Relaxed structures: Li6UO6

A uniaxial stress strained Li6UO6 along [1-100]. Positive strain is tensile. The atoms and the rest of the lattice relaxed, so that the only stress is the imposed one.

Li6UO6 (R-3m), relaxed in BEEF-vdW (VASP):
{"group": "R-3m", "cell": {"a": 8.441, "c": 7.418}, "sites": [["Li", "18f", 0, 0.3548, 0], ["O", "18h", 0.0854, 0.5427, 0.8125], ["U", "3a", 0, 0, 0]]}

Li6UO6 (R-3m), +1% uniaxial strain along [1-100], relaxed in r2SCAN (our DFT code):
{"group": "C2/m", "cell": {"a": 6.933, "b": 8.33, "c": 5.445, "beta": 108.38}, "sites": [["Li", "4g", 0, 0.3557, 0], ["Li", "8j", 0.177, 0.1783, 0.6461], ["O", "4i", 0.231, 0.5, 0.0988], ["O", "8j", 0.0829, 0.1866, 0.2701], ["U", "2a", 0, 0, 0]]}

Li6UO6 (R-3m), +1% uniaxial strain along [1-100], relaxed in PBEsol (our DFT code):
{"group": "C2/m", "cell": {"a": 6.93, "b": 8.314, "c": 5.437, "beta": 108.24}, "sites": [["Li", "4g", 0, 0.355, 0], ["Li", "8j", 0.1767, 0.1781, 0.6469], ["O", "4i", 0.2313, 0.5, 0.0981], ["O", "8j", 0.0831, 0.1862, 0.27], ["U", "2a", 0, 0, 0]]}

Li6UO6 (R-3m), +1% uniaxial strain along [1-100], relaxed in BEEF-vdW (VASP):
{"group": "C2/m", "cell": {"a": 6.994, "b": 8.405, "c": 5.492, "beta": 108.39}, "sites": [["Li", "4g", 0, 0.3552, 0], ["Li", "8j", 0.1766, 0.1782, 0.6468], ["O", "4i", 0.2309, 0.5, 0.0983], ["O", "8j", 0.0833, 0.1865, 0.2703], ["U", "2a", 0, 0, 0]]}

Li6UO6 (R-3m), +2% uniaxial strain along [1-100], relaxed in r2SCAN (our DFT code):
{"group": "C2/m", "cell": {"a": 6.981, "b": 8.295, "c": 5.475, "beta": 109.06}, "sites": [["Li", "4g", 0, 0.3562, 0], ["Li", "8j", 0.1765, 0.179, 0.6473], ["O", "4i", 0.2316, 0.5, 0.0953], ["O", "8j", 0.0823, 0.1871, 0.2705], ["U", "2a", 0, 0, 0]]}

Li6UO6 (R-3m), +2% uniaxial strain along [1-100], relaxed in PBEsol (our DFT code):
{"group": "C2/m", "cell": {"a": 6.98, "b": 8.278, "c": 5.466, "beta": 108.92}, "sites": [["Li", "4g", 0, 0.3556, 0], ["Li", "8j", 0.1761, 0.1788, 0.6481], ["O", "4i", 0.2319, 0.5, 0.0945], ["O", "8j", 0.0826, 0.1867, 0.2703], ["U", "2a", 0, 0, 0]]}

Li6UO6 (R-3m), +2% uniaxial strain along [1-100], relaxed in BEEF-vdW (VASP):
{"group": "C2/m", "cell": {"a": 7.039, "b": 8.373, "c": 5.524, "beta": 109.05}, "sites": [["Li", "4g", 0, 0.3556, 0], ["Li", "8j", 0.1764, 0.1785, 0.6476], ["O", "4i", 0.2315, 0.5, 0.0952], ["O", "8j", 0.0827, 0.1868, 0.2706], ["U", "2a", 0, 0, 0]]}

Li6UO6 (R-3m), +3% uniaxial strain along [1-100], relaxed in r2SCAN (our DFT code):
{"group": "C2/m", "cell": {"a": 7.029, "b": 8.261, "c": 5.505, "beta": 109.72}, "sites": [["Li", "4g", 0, 0.3567, 0], ["Li", "8j", 0.176, 0.1797, 0.6484], ["O", "4i", 0.2322, 0.5, 0.092], ["O", "8j", 0.0819, 0.1875, 0.2707], ["U", "2a", 0, 0, 0]]}

Li6UO6 (R-3m), +3% uniaxial strain along [1-100], relaxed in PBEsol (our DFT code):
{"group": "C2/m", "cell": {"a": 7.027, "b": 8.244, "c": 5.496, "beta": 109.59}, "sites": [["Li", "4g", 0, 0.3561, 0], ["Li", "8j", 0.1756, 0.1795, 0.6493], ["O", "4i", 0.2325, 0.5, 0.0911], ["O", "8j", 0.0821, 0.1872, 0.2706], ["U", "2a", 0, 0, 0]]}

Li6UO6 (R-3m), +3% uniaxial strain along [1-100], relaxed in BEEF-vdW (VASP):
{"group": "C2/m", "cell": {"a": 7.085, "b": 8.333, "c": 5.555, "beta": 109.72}, "sites": [["Li", "4g", 0, 0.3564, 0], ["Li", "8j", 0.1748, 0.1797, 0.6484], ["O", "4i", 0.2322, 0.5, 0.0919], ["O", "8j", 0.0825, 0.1874, 0.271], ["U", "2a", 0, 0, 0]]}

Li6UO6 (R-3m), +3% uniaxial strain along [1-100], other dimensions held, relaxed in r2SCAN (our DFT code):
{"group": "C2/m", "cell": {"a": 6.985, "b": 8.368, "c": 5.547, "beta": 109.21}, "sites": [["Li", "4g", 0, 0.3554, 0], ["Li", "8j", 0.1764, 0.1782, 0.6469], ["O", "4i", 0.2321, 0.5, 0.0953], ["O", "8j", 0.083, 0.1857, 0.269], ["U", "2a", 0, 0, 0]]}

Li6UO6 (R-3m), +3% uniaxial strain along [1-100], other dimensions held, relaxed in PBEsol (our DFT code):
{"group": "C2/m", "cell": {"a": 6.981, "b": 8.352, "c": 5.539, "beta": 109.06}, "sites": [["Li", "4g", 0, 0.3547, 0], ["Li", "8j", 0.176, 0.178, 0.6477], ["O", "4i", 0.2324, 0.5, 0.0946], ["O", "8j", 0.0832, 0.1853, 0.2688], ["U", "2a", 0, 0, 0]]}

Li6UO6 (R-3m), +3% uniaxial strain along [1-100], other dimensions held, relaxed in BEEF-vdW (VASP):
{"group": "C2/m", "cell": {"a": 7.046, "b": 8.44, "c": 5.595, "beta": 109.2}, "sites": [["Li", "4g", 0, 0.3545, 0], ["Li", "8j", 0.1749, 0.1791, 0.6477], ["O", "4i", 0.2322, 0.5, 0.0946], ["O", "8j", 0.0834, 0.1858, 0.2693], ["U", "2a", 0, 0, 0]]}
